Crystal record: KHIBr (P63mc)

This crystal was built from KHBr2 (P63/mmc) by replacing 50% of the Br by I in an ordered pattern.

Our DFT code relaxed the cell in r2SCAN, with our DFT code's soft PAW datasets, plane waves to 500 eV, Gaussian smearing of 0.02 eV. That geometry also served for the hybrid HSE06 (VASP). A copy was also relaxed with PBEsol (our DFT code) and the machine-learned potential PET-OMat-S+D3(BJ).

Computing times, on virtual CPUs of a shared AMD EPYC server
Method | k-points | One run
r2SCAN (our DFT code) | 5×5×2 | 41 s on 1 CPU
PBEsol (our DFT code) | 5×5×2 | 26 s on 1 CPU
r2SCAN+D3(BJ) (our DFT code) | 5×5×2 | 14 s on 1 CPU
rMGGAC (VASP) | 5×5×2 | not given
HSEsol (VASP) | 3×3×1 | not given
HSE06 (VASP) | 3×3×1 | not given
HSE06+BSE (VASP) | 5×5×2 | not given
PET-OMat-S+D3(BJ) | n/a | under 1 s on 1 CPU
One run is the wall time to compute the 8-atom cell from scratch, at fixed geometry with those k-points, plus any analysis of its bands, orbitals and charges, which differs between methods. The time of a method with +BSE in its name includes its semilocal bands and screening, but not the run whose gap it borrows.

Spin-orbit coupling is left out of the properties listed below, though the crystal holds I. The formation energy's elemental references include the Br2 molecule and the I2 molecule.

The crystal is hexagonal (P63mc). Its primitive cell in extended XYZ format, in Å:
8
Lattice="5.2993 0 0 -2.6497 4.5893 0 0 0 13.5523" pbc="T T T"
H 0 3.06 3.561
H 2.65 1.53 10.337
K 0 0 13.389
K 0 0 6.613
I 0 3.06 1.575
I 2.65 1.53 8.351
Br 2.65 1.53 11.968
Br 0 3.06 5.192

K has 3 Br at 3.37 and 3 I at 3.52 Å.

At 0 K, r2SCAN finds no imaginary vibration at the zone centre, though r2SCAN+D3(BJ) in our DFT code finds a vibration that is very soft or unstable.

Property | r2SCAN | HSE06 | PBEsol | PET-OMat-S+D3(BJ)
Band gap (eV) | 4.69 | 5.12 | 4.13 | n/a
Formation energy (eV/atom) | −1.067 | n/a | −1.001 | −1.071
Volume per atom (Å³) | 41.20 | n/a | 40.25 | 40.02
Mean static permittivity | 7.4 | n/a | 6.8 | n/a
Bulk modulus (GPa) | n/a | n/a | 8 | n/a
Harmonic-mean electron mass (m_e) | 0.428 | n/a | 0.414 | n/a

In r2SCAN the gap is direct; the valence edge is mainly I p. Excitons were added by the Bethe-Salpeter equation (HSE06+BSE, in VASP), on PBEsol bands moved rigidly to the gap of HSE06. In tests, such excitons' binding energies lay up to 35% above those of published calculations. The ions are held still. In a polar crystal their screening weakens the real binding, at times severalfold if it is well under 1 eV. The equation's k-mesh and limited bands can put its refractive index 5% off, or 10% near the absorption edge. HSE06's gap is often 1 to 3 eV too narrow in a wide-gap crystal, and about 1 eV in a thin film, which puts the excitons too low by as much, and an index up to 15% too high. In HSE06+BSE, the lowest direct exciton's binding energy is 1.33 eV, the lowest bright exciton's energy is 4.07 eV and the mean refractive index at 589 nm is 1.90. The binding energy counts from the smallest direct gap, and that exciton is dark or weak.